Relaxed structures: Ni2ZnGa

Films of Ni2ZnGa with (110) faces were cut to different thicknesses. Each has the bulk's composition, and bare surfaces. The in-plane lattice was held at the bulk's, and all atoms relaxed.

The (110) surface of Ni2ZnGa (P4/mmm), 4.0 Å film, relaxed in PBEsol (VASP):
8
Lattice="5.7236 0 0 0 4.0415 0 0 0 15.0208" pbc="T T F"
Ga 2.862 0 6.248
Zn 0 0 6.38
Ni 1.522 2.021 6.691
Ni 4.202 2.021 6.691
Ni 1.522 0 8.329
Ni 4.202 0 8.329
Zn 0 2.021 8.641
Ga 2.862 2.021 8.773

The (110) surface of Ni2ZnGa (P4/mmm), 6.1 Å film, relaxed in PBEsol (VASP):
12
Lattice="5.7236 0 0 0 4.0415 0 0 0 17.0415" pbc="T T F"
Ga 2.862 0 6.3
Zn 0 0 6.442
Ni 1.493 2.021 6.61
Ni 4.231 2.021 6.61
Ni 1.478 0 8.521
Ni 4.245 0 8.521
Zn 0 2.021 8.521
Ga 2.862 2.021 8.521
Ni 1.493 2.021 10.432
Ni 4.231 2.021 10.432
Zn 0 0 10.6
Ga 2.862 0 10.742

The (110) surface of Ni2ZnGa (P4/mmm), 8.1 Å film, relaxed in PBEsol (VASP):
16
Lattice="5.7236 0 0 0 4.0415 0 0 0 19.0623" pbc="T T F"
Ga 2.862 0 6.291
Zn 0 0 6.441
Ni 1.518 2.021 6.617
Ni 4.206 2.021 6.617
Ni 1.459 0 8.522
Ni 4.265 0 8.522
Zn 0 2.021 8.526
Ga 2.862 2.021 8.552
Zn 0 0 10.536
Ga 2.862 0 10.51
Ni 1.459 2.021 10.54
Ni 4.265 2.021 10.54
Ni 1.518 0 12.445
Ni 4.206 0 12.445
Zn 0 2.021 12.621
Ga 2.862 2.021 12.772

The (110) surface of Ni2ZnGa (P4/mmm), 10.1 Å film, relaxed in PBEsol (VASP):
20
Lattice="5.7236 0 0 0 4.0415 0 0 0 21.083" pbc="T T F"
Ga 2.862 0 6.288
Zn 0 0 6.444
Ni 1.515 2.021 6.618
Ni 4.208 2.021 6.618
Ni 1.472 0 8.516
Ni 4.251 0 8.516
Zn 0 2.021 8.519
Ga 2.862 2.021 8.56
Zn 0 0 10.542
Ga 2.862 0 10.542
Ni 1.44 2.021 10.542
Ni 4.283 2.021 10.542
Ga 2.862 2.021 12.523
Ni 1.472 0 12.567
Ni 4.251 0 12.567
Zn 0 2.021 12.564
Ni 1.515 2.021 14.465
Ni 4.208 2.021 14.465
Zn 0 0 14.639
Ga 2.862 0 14.795
